Trigonal Li3Ga3NbO8 from first principles

Li3Ga3NbO8 was derived from Li3Fe3NbO8 (C2/m) by replacing Fe by Ga.

PBE: plane-wave DFT (VASP), gave the structure
MACE-MPA-0: machine-learned potential, relaxed for itself

Computing times, on virtual CPUs of a shared server
Method | k-points | One run
PBE (VASP) | 6×6×6 | 1.9 min on 4 CPUs
r2SCAN (VASP) | 6×6×6 | 3 min on 8 CPUs
MACE-MPA-0 | n/a | under 1 s on 1 CPU
One run is the wall time to compute the 15-atom cell from scratch, at fixed geometry with those k-points, plus any analysis of its bands, orbitals and charges, which differs between methods.

The density of states is a broadened average over interpolated bands, and can be 20% or more from the value at the Fermi level itself. The orbitals' densities at the program's own Fermi level add up to more than the PBE density of states. Two such values in three are over 10% too low, and some by half.

The crystal is trigonal (R-3m). Its primitive cell in POSCAR format:
Li3Ga3NbO8
1.0
4.9589 1.7499 3.0308
4.9589 1.7499 -3.0308
-4.9589 3.4997 0
Li O Ga Nb
3 8 3 1
Direct
0 0.5 0
0 0 0.5
0.5 0 0
0.7395 0.7395 0.2605
0.2364 0.7452 0.7636
0.2364 0.2364 0.2548
0.2605 0.2605 0.7395
0.7452 0.2364 0.7636
0.7636 0.2548 0.2364
0.7636 0.7636 0.7452
0.2548 0.7636 0.2364
0.5 0 0.5
0.5 0.5 0
0 0.5 0.5
0 0 0

Method | Formation energy (eV/atom) | Volume per atom (Å³) | Bulk modulus (GPa) | Density of states within 0.4 eV of E_F (states/eV per atom)
PBE | −1.952 | 10.52 | n/a | 0.24
MACE-MPA-0 | n/a | 10.41 | 99 | n/a

It has no band gap in PBE, and the states at the Fermi level are mainly Nb d.

At 0 K, MACE-MPA-0 finds no imaginary vibration at the zone centre.